Relaxed structures: Al2TeSe

In a sheet of Al2TeSe, one Se atom in 9 was replaced by P, Cl or Sb. All runs used one cell of 36 atoms, in which the atoms and the in-plane lattice relaxed.

P substituting for Se in a sheet of Al2TeSe, 1 in 9, spin-polarized, relaxed in PBEsol (VASP):
36
Lattice="-5.8552 -10.1415 0 11.7104 0 0 0 0 18.0482" pbc="T T F"
Se -3.894 -9.001 6.533
Se 0 -9.015 6.512
Se 3.894 -9.001 6.533
Se -1.958 -5.649 6.533
Se 1.958 -5.649 6.533
Se 5.855 -5.634 6.519
Se 3.92 -2.252 6.533
Se 7.79 -2.252 6.533
P 0 -2.254 6.773
Al -1.946 -10.138 7.608
Al 1.946 -10.138 7.608
Al 0 -6.768 7.608
Al 3.911 -6.757 7.62
Al 7.8 -6.757 7.62
Al -1.933 -3.37 7.557
Al 1.933 -3.37 7.557
Al 5.855 -3.389 7.62
Al 0 -0.022 7.557
Al -1.94 -10.135 10.176
Al 1.94 -10.135 10.176
Al 5.855 -10.107 10.155
Al 0 -6.775 10.176
Al 3.917 -6.753 10.185
Al 7.794 -6.753 10.185
Al 1.982 -3.398 10.155
Al 5.855 -3.396 10.185
Al 9.728 -3.398 10.155
Te 0 -2.254 11.447
Te -3.898 -9.014 11.537
Te 3.898 -9.014 11.537
Te -1.95 -5.639 11.537
Te 1.95 -5.639 11.537
Te 3.906 -2.25 11.537
Te 7.804 -2.25 11.537
Te 0 -9.015 11.563
Te 5.855 -5.634 11.574

Cl substituting for Se in a sheet of Al2TeSe, 1 in 9, spin-polarized, relaxed in PBEsol (VASP):
36
Lattice="-5.8508 -10.1339 0 11.7016 0 0 0 0 18.0482" pbc="T T F"
Se -3.9 -9.005 6.476
Se 0 -9.008 6.532
Se 3.9 -9.005 6.476
Se -1.952 -5.632 6.476
Se 1.952 -5.632 6.476
Se 5.851 -5.63 6.498
Se 3.903 -2.252 6.476
Se 7.798 -2.252 6.476
Cl 0 -2.252 6.871
Al 3.907 -6.752 7.592
Al 7.795 -6.752 7.592
Al 0 -6.741 7.595
Al 5.851 -3.386 7.592
Al 3.888 -0.007 7.595
Al 7.814 -0.007 7.595
Al 5.851 -9.919 7.668
Al 2.136 -3.485 7.668
Al 9.566 -3.485 7.668
Al 5.851 -10.078 10.209
Al -3.899 -6.757 10.158
Al 3.899 -6.757 10.158
Al 0 -6.732 10.158
Al 1.999 -3.406 10.209
Al 5.851 -3.377 10.158
Al 9.703 -3.406 10.209
Al 3.879 -0.012 10.158
Al 7.822 -0.012 10.158
Te 0 -9.008 11.478
Te 5.851 -5.63 11.519
Te 0 -2.252 11.467
Te -3.882 -8.997 11.558
Te 3.882 -8.997 11.558
Te -1.951 -5.652 11.558
Te 1.951 -5.652 11.558
Te 3.919 -2.241 11.558
Te 7.782 -2.241 11.558

Sb substituting for Se in a sheet of Al2TeSe, 1 in 9, spin-polarized, relaxed in PBEsol (VASP):
36
Lattice="-5.8958 -10.2118 0 11.7915 0 0 0 0 18.0482" pbc="T T F"
Se -3.892 -9.014 6.518
Se 3.892 -9.014 6.518
Se -2 -5.738 6.518
Se 2 -5.738 6.518
Se 4.005 -2.267 6.518
Se 7.787 -2.267 6.518
Se 0 -9.077 6.568
Se 5.896 -5.673 6.572
Sb 0 -2.269 6.579
Al 5.896 -10.036 7.568
Al -3.929 -6.809 7.642
Al 0 -6.798 7.615
Al 3.929 -6.809 7.642
Al 2.118 -3.492 7.568
Al 9.674 -3.492 7.568
Al 5.896 -3.402 7.642
Al 3.922 -0.005 7.615
Al 7.87 -0.005 7.615
Al 5.896 -10.134 10.155
Al 0 -6.792 10.182
Al 3.934 -6.806 10.209
Al 7.858 -6.806 10.209
Al 2.033 -3.443 10.155
Al 5.896 -3.408 10.209
Al 9.759 -3.443 10.155
Al 3.917 -0.008 10.182
Al 7.875 -0.008 10.182
Te 0 -2.269 11.357
Te 0 -9.077 11.506
Te -3.924 -9.079 11.557
Te 3.924 -9.079 11.557
Te -1.96 -5.678 11.557
Te 1.96 -5.678 11.557
Te 5.896 -5.673 11.568
Te 3.932 -2.263 11.557
Te 7.86 -2.263 11.557
